Magnetic moments of Er3Mn11C4 (Cmmm)

The starting structure is that of Ho3Co11B4 (P6/mmm), with Ho replaced by Er, Co replaced by Mn, and B replaced by C.

VASP relaxed the atoms and the lattice in PBE, with PBE PAW potentials (C, Mn_pv, Er_3), a 520 eV cutoff, Gaussian smearing of 0.1 eV and 6×6×3 k-points along the computed cell's own vectors. The spins are collinear and spin–orbit coupling is left out, so no moment has an orbital part. An atom's moment is the part within a sphere round it, so the atoms' moments needn't add up to the cell's. In a test, such moments on V to Ni lay typically 0.2 to 0.4 μB from measured ordered moments. In a test, a search of spin orders like the one below ended with antiparallel spins for three in four known antiferromagnets, and with parallel ones for seven in eight ferromagnets.

Computing times, on virtual CPUs of a shared Intel Xeon server
Method | k-points | Work | Runs | Total CPU time
PBE (VASP) | 6×6×3 | 1 cell of 18 atoms, relaxed | 8 | 5.7 h
A total includes any relaxation, mostly from another method's geometry, and further runs for band edges, spin states, other properties or references, whose cells and meshes can differ.

The 4f electrons of Er are frozen in the core, as in Er³⁺, so no computed moment includes theirs. By Hund's rules the free ion has 9 μB, from spin and orbit together, and a crystal's field can lower that. The PBE formation energy is against the pure elements, each relaxed by the same method, and has no fitted corrections. In a test on known compounds, such values lay typically 0.05 eV per atom from measured enthalpies, and over 0.18 in one case of ten. It doesn't show whether the crystal is stable against other compounds.

Property | Method and value
Net spin moment of the 18-atom cell, without the 4f electrons of Er | PBE gives 0.01 μB
Formation energy | PBE gives −0.076 eV/atom
Volume | PBE gives 12.16 Å³ per atom

In PBE the state given has antiparallel spins that cancel, and no gap or one of under 0.1 eV. Its spins started with sizes of 4 μB on Mn. The crystal was first relaxed from a start with parallel spins, and two other patterns of signs were then tried at that geometry. The lower lay 24 meV per atom of Mn below the first state, so it was relaxed in its turn and is the one given. The first had parallel spins, with a net moment of 14.72 μB for this cell. An order that wasn't tried may lie lower. The relaxation kept the symmetry of the atoms and their starting spins. Any distortions of under 0.02 Å were then averaged out. The crystal started in the space group P6/mmm and ended in Cmmm. That change may belong to this one state at 0 K, and need not be seen in a sample.

The crystal is orthorhombic, Cmmm (No. 65), with a = 5.157 Å, b = 8.856 Å, c = 9.587 Å. These and the sites are of the conventional cell, and the computed one has 18 atoms.

Element | Site | Position | Spin moment in PBE, without the 4f electrons of Er (μB)
C | 8n | 0, 0.3306, 0.3525 | −0.02
Mn | 4i | 0, 0.3419, 0 | −2.20
Mn | 4f | 1/4, 1/4, 1/2 | −1.10
Mn | 2c | 0, 1/2, 1/2 | 1.92
Mn | 8m | 1/4, 1/4, 0.2068 | 1.84
Mn | 4l | 0, 1/2, 0.2116 | −1.28
Er | 2a | 0, 0, 0 | −0.10
Er | 4k | 0, 0, 0.3444 | 0.00